Relaxed structures: Cu2ZnSnS4

One point defect at a time was put into Cu2ZnSnS4: Cu vacancy (site 2 of 2); Zn vacancy; Cu-on-Zn antisite. The perfect cell has 32 atoms. Its lattice was held, and the atoms relaxed.

Cu2ZnSnS4 (I-4), relaxed in PBE (SIESTA):
{"group": "I-4", "cell": {"a": 5.474, "c": 11.0}, "sites": [["Cu", "2a", 0, 0, 0], ["Cu", "2d", 0, 0.5, 0.75], ["S", "8g", 0.2325, 0.7602, 0.8697], ["Sn", "2b", 0, 0, 0.5], ["Zn", "2c", 0, 0.5, 0.25]]}

A neutral Cu vacancy (site 2 of 2) in Cu2ZnSnS4 (I-4), 32-atom cell, relaxed in r2SCAN (VASP):
{"group": "I-4", "cell": {"a": 7.655, "c": 21.644}, "sites": [["Cu", "2a", 0, 0, 0], ["Cu", "2b", 0, 0, 0.5], ["Cu", "2c", 0, 0.5, 0.25], ["Cu", "8g", 0.2452, 0.751, 0.8738], ["S", "8g", 0.0098, 0.7417, 0.809], ["S", "8g", 0.0099, 0.2462, 0.5609], ["S", "8g", 0.0108, 0.2471, 0.0606], ["S", "8g", 0.0116, 0.7476, 0.3107], ["Sn", "8g", 0.2449, 0.2492, 0.8731], ["Zn", "4e", 0, 0, 0.2465], ["Zn", "4f", 0, 0.5, 0.5002]]}

A neutral Cu vacancy (site 2 of 2) in Cu2ZnSnS4 (I-4), 32-atom cell, relaxed in PBE (SIESTA):
{"group": "I-4", "cell": {"a": 7.741, "c": 21.999}, "sites": [["Cu", "2a", 0, 0, 0], ["Cu", "2b", 0, 0, 0.5], ["Cu", "2c", 0, 0.5, 0.25], ["Cu", "8g", 0.2425, 0.7509, 0.8733], ["S", "8g", 0.0101, 0.7379, 0.8075], ["S", "8g", 0.0129, 0.2461, 0.5605], ["S", "8g", 0.0146, 0.2465, 0.0601], ["S", "8g", 0.0151, 0.7478, 0.3099], ["Sn", "8g", 0.2454, 0.2485, 0.8731], ["Zn", "4e", 0, 0, 0.2457], ["Zn", "4f", 0, 0.5, 0.5003]]}

A neutral Zn vacancy in Cu2ZnSnS4 (I-4), 32-atom cell, spin-polarized, relaxed in r2SCAN (VASP):
{"group": "I-4", "cell": {"a": 7.655, "c": 21.644}, "sites": [["Cu", "4e", 0, 0, 0.2458], ["Cu", "4f", 0, 0.5, 0.5008], ["Cu", "8g", 0.2439, 0.2478, 0.8742], ["S", "8g", 0.0091, 0.2459, 0.3108], ["S", "8g", 0.0095, 0.747, 0.5613], ["S", "8g", 0.01, 0.7451, 0.0603], ["S", "8g", 0.0152, 0.2522, 0.8085], ["Sn", "8g", 0.2397, 0.7512, 0.8722], ["Zn", "2a", 0, 0, 0], ["Zn", "2b", 0, 0, 0.5], ["Zn", "2c", 0, 0.5, 0.25]]}

A neutral Zn vacancy in Cu2ZnSnS4 (I-4), 32-atom cell, spin-polarized, relaxed in PBEsol (VASP):
{"group": "I-4", "cell": {"a": 7.603, "c": 21.522}, "sites": [["Cu", "4e", 0, 0, 0.2459], ["Cu", "4f", 0, 0.5, 0.5004], ["Cu", "8g", 0.2438, 0.2485, 0.8739], ["S", "8g", 0.0119, 0.2443, 0.3104], ["S", "8g", 0.0122, 0.7456, 0.561], ["S", "8g", 0.0131, 0.7445, 0.0603], ["S", "8g", 0.0174, 0.2543, 0.8071], ["Sn", "8g", 0.239, 0.7511, 0.8719], ["Zn", "2a", 0, 0, 0], ["Zn", "2b", 0, 0, 0.5], ["Zn", "2c", 0, 0.5, 0.25]]}

A neutral Zn vacancy in Cu2ZnSnS4 (I-4), 32-atom cell, spin-polarized, relaxed in PBE (SIESTA):
{"group": "I-4", "cell": {"a": 7.741, "c": 21.999}, "sites": [["Cu", "4e", 0, 0, 0.2457], ["Cu", "4f", 0, 0.5, 0.5007], ["Cu", "8g", 0.2433, 0.2485, 0.8739], ["S", "8g", 0.0119, 0.2453, 0.3101], ["S", "8g", 0.012, 0.7467, 0.5608], ["S", "8g", 0.014, 0.7453, 0.0599], ["S", "8g", 0.0167, 0.2549, 0.8072], ["Sn", "8g", 0.2393, 0.7521, 0.8721], ["Zn", "2a", 0, 0, 0], ["Zn", "2b", 0, 0, 0.5], ["Zn", "2c", 0, 0.5, 0.25]]}

A neutral Cu-on-Zn antisite in Cu2ZnSnS4 (I-4), 32-atom cell, relaxed in r2SCAN (VASP):
{"group": "I-4", "cell": {"a": 7.655, "c": 21.644}, "sites": [["Cu", "2d", 0, 0.5, 0.75], ["Cu", "4e", 0, 0, 0.248], ["Cu", "4f", 0, 0.5, 0.5005], ["Cu", "8g", 0.247, 0.2491, 0.8744], ["S", "8g", 0.0103, 0.2461, 0.3105], ["S", "8g", 0.0106, 0.7469, 0.5609], ["S", "8g", 0.011, 0.746, 0.0604], ["S", "8g", 0.0129, 0.2511, 0.8091], ["Sn", "8g", 0.2456, 0.7506, 0.8739], ["Zn", "2a", 0, 0, 0], ["Zn", "2b", 0, 0, 0.5], ["Zn", "2c", 0, 0.5, 0.25]]}

A neutral Cu-on-Zn antisite in Cu2ZnSnS4 (I-4), 32-atom cell, relaxed in PBEsol (VASP):
{"group": "I-4", "cell": {"a": 7.603, "c": 21.522}, "sites": [["Cu", "2d", 0, 0.5, 0.75], ["Cu", "4e", 0, 0, 0.2481], ["Cu", "4f", 0, 0.5, 0.5003], ["Cu", "8g", 0.2475, 0.2494, 0.8745], ["S", "8g", 0.0129, 0.2448, 0.3101], ["S", "8g", 0.0131, 0.7456, 0.5606], ["S", "8g", 0.0138, 0.745, 0.0601], ["S", "8g", 0.0158, 0.2511, 0.8084], ["Sn", "8g", 0.2451, 0.7507, 0.8738], ["Zn", "2a", 0, 0, 0], ["Zn", "2b", 0, 0, 0.5], ["Zn", "2c", 0, 0.5, 0.25]]}

A neutral Cu-on-Zn antisite in Cu2ZnSnS4 (I-4), 32-atom cell, relaxed in PBE (SIESTA):
{"group": "I-4", "cell": {"a": 7.741, "c": 21.999}, "sites": [["Cu", "2d", 0, 0.5, 0.75], ["Cu", "4e", 0, 0, 0.248], ["Cu", "4f", 0, 0.5, 0.5006], ["Cu", "8g", 0.2476, 0.2487, 0.8745], ["S", "8g", 0.0132, 0.2457, 0.3098], ["S", "8g", 0.0137, 0.7466, 0.5604], ["S", "8g", 0.0138, 0.7456, 0.0597], ["S", "8g", 0.016, 0.2511, 0.8085], ["Sn", "8g", 0.2455, 0.7506, 0.8738], ["Zn", "2a", 0, 0, 0], ["Zn", "2b", 0, 0, 0.5], ["Zn", "2c", 0, 0.5, 0.25]]}
